Relaxed structures: TiSi2

In TiSi2, every Ti atom was replaced by Zr or Hf. Each began in the structure of TiSi2, and the atoms and the lattice relaxed within its symmetry.

TiSi2 (Cmcm), relaxed in vdW-DF-cx (SIESTA):
{"group": "Cmcm", "cell": {"a": 3.547, "b": 13.461, "c": 3.576}, "sites": [["Si", "4c", 0, 0.2499, 0.25], ["Si", "4c", 0, 0.4398, 0.75], ["Ti", "4c", 0, 0.1025, 0.75]]}

ZrSi2 (Cmcm), relaxed in vdW-DF-cx (SIESTA):
{"group": "Cmcm", "cell": {"a": 3.703, "b": 14.655, "c": 3.678}, "sites": [["Si", "4c", 0, 0.2504, 0.75], ["Si", "4c", 0, 0.4456, 0.25], ["Zr", "4c", 0, 0.1049, 0.25]]}

HfSi2 (Cmcm), relaxed in PBEsol (VASP):
{"group": "Cmcm", "cell": {"a": 3.653, "b": 14.357, "c": 3.637}, "sites": [["Hf", "4c", 0, 0.1047, 0.25], ["Si", "4c", 0, 0.2502, 0.75], ["Si", "4c", 0, 0.445, 0.25]]}

HfSi2 (Cmcm), relaxed in LDA (GPAW):
{"group": "Cmcm", "cell": {"a": 3.629, "b": 14.29, "c": 3.616}, "sites": [["Hf", "4c", 0, 0.1048, 0.25], ["Si", "4c", 0, 0.2502, 0.75], ["Si", "4c", 0, 0.445, 0.25]]}

HfSi2 (Cmcm), relaxed in vdW-DF-cx (SIESTA):
{"group": "Cmcm", "cell": {"a": 3.68, "b": 14.454, "c": 3.659}, "sites": [["Hf", "4c", 0, 0.105, 0.25], ["Si", "4c", 0, 0.2504, 0.75], ["Si", "4c", 0, 0.4446, 0.25]]}

HfSi2 (Cmcm), held on the lattice of TiSi2, relaxed in PBEsol (VASP):
{"group": "Cmcm", "cell": {"a": 3.518, "b": 13.347, "c": 3.556}, "sites": [["Hf", "4c", 0, 0.1019, 0.75], ["Si", "4c", 0, 0.2496, 0.25], ["Si", "4c", 0, 0.4411, 0.75]]}

HfSi2 (Cmcm), held on the lattice of TiSi2, relaxed in LDA (GPAW):
{"group": "Cmcm", "cell": {"a": 3.492, "b": 13.282, "c": 3.535}, "sites": [["Hf", "4c", 0, 0.102, 0.75], ["Si", "4c", 0, 0.2495, 0.25], ["Si", "4c", 0, 0.4412, 0.75]]}

HfSi2 (Cmcm), held on the lattice of TiSi2, relaxed in vdW-DF-cx (SIESTA):
{"group": "Cmcm", "cell": {"a": 3.547, "b": 13.461, "c": 3.577}, "sites": [["Hf", "4c", 0, 0.1022, 0.75], ["Si", "4c", 0, 0.2497, 0.25], ["Si", "4c", 0, 0.4408, 0.75]]}
